Relaxed structures: NbCr2

In NbCr2, one Cr atom in 16 was replaced by Ti, Mn or Mo. All runs used one cell of 24 atoms, in which the atoms and the lattice relaxed.

NbCr2 (Fd-3m), relaxed in PBE:
{"group": "Fd-3m", "origin": 2, "cell": {"a": 6.946}, "sites": [["Cr", "16c", 0, 0, 0], ["Nb", "8b", 0.125, 0.125, 0.625]]}

Ti substituting for Cr in NbCr2 (Fd-3m), 1 in 16, relaxed in PBE:
{"group": "R-3m", "cell": {"a": 9.838, "c": 12.158}, "sites": [["Cr", "9d", 0, 0.5, 0.5], ["Cr", "18f", 0, 0.2493, 0], ["Cr", "18h", 0.0846, 0.1692, 0.671], ["Nb", "6c", 0, 0, 0.1231], ["Nb", "18h", 0.0017, 0.5008, 0.8754], ["Ti", "3b", 0, 0, 0.5]]}

Ti substituting for Cr in NbCr2 (Fd-3m), 1 in 16, relaxed in r2SCAN:
{"group": "R-3m", "cell": {"a": 9.792, "c": 12.111}, "sites": [["Cr", "9d", 0, 0.5, 0.5], ["Cr", "18f", 0, 0.2492, 0], ["Cr", "18h", 0.0848, 0.1696, 0.6712], ["Nb", "6c", 0, 0, 0.123], ["Nb", "18h", 0.0016, 0.5008, 0.8753], ["Ti", "3b", 0, 0, 0.5]]}

Mn substituting for Cr in NbCr2 (Fd-3m), 1 in 16, relaxed in PBE:
{"group": "R-3m", "cell": {"a": 9.803, "c": 12.037}, "sites": [["Cr", "9d", 0, 0.5, 0.5], ["Cr", "18f", 0, 0.2503, 0], ["Cr", "18h", 0.0829, 0.1658, 0.6663], ["Mn", "3b", 0, 0, 0.5], ["Nb", "6c", 0, 0, 0.125], ["Nb", "18h", 0.0002, 0.5001, 0.1253]]}

Mn substituting for Cr in NbCr2 (Fd-3m), 1 in 16, relaxed in r2SCAN:
{"group": "R-3m", "cell": {"a": 9.759, "c": 11.975}, "sites": [["Cr", "9d", 0, 0.5, 0.5], ["Cr", "18f", 0, 0.2502, 0], ["Cr", "18h", 0.0829, 0.1658, 0.6663], ["Mn", "3b", 0, 0, 0.5], ["Nb", "6c", 0, 0, 0.125], ["Nb", "18h", 0.0001, 0.5, 0.1253]]}

Mo substituting for Cr in NbCr2 (Fd-3m), 1 in 16, relaxed in PBE:
{"group": "R-3m", "cell": {"a": 9.865, "c": 12.11}, "sites": [["Cr", "9d", 0, 0.5, 0.5], ["Cr", "18f", 0, 0.2495, 0], ["Cr", "18h", 0.085, 0.1699, 0.6706], ["Mo", "3b", 0, 0, 0.5], ["Nb", "6c", 0, 0, 0.1234], ["Nb", "18h", 0.0029, 0.5015, 0.875]]}

Mo substituting for Cr in NbCr2 (Fd-3m), 1 in 16, relaxed in r2SCAN:
{"group": "R-3m", "cell": {"a": 9.819, "c": 12.06}, "sites": [["Cr", "9d", 0, 0.5, 0.5], ["Cr", "18f", 0, 0.2495, 0], ["Cr", "18h", 0.0851, 0.1702, 0.6708], ["Mo", "3b", 0, 0, 0.5], ["Nb", "6c", 0, 0, 0.1233], ["Nb", "18h", 0.0029, 0.5015, 0.875]]}
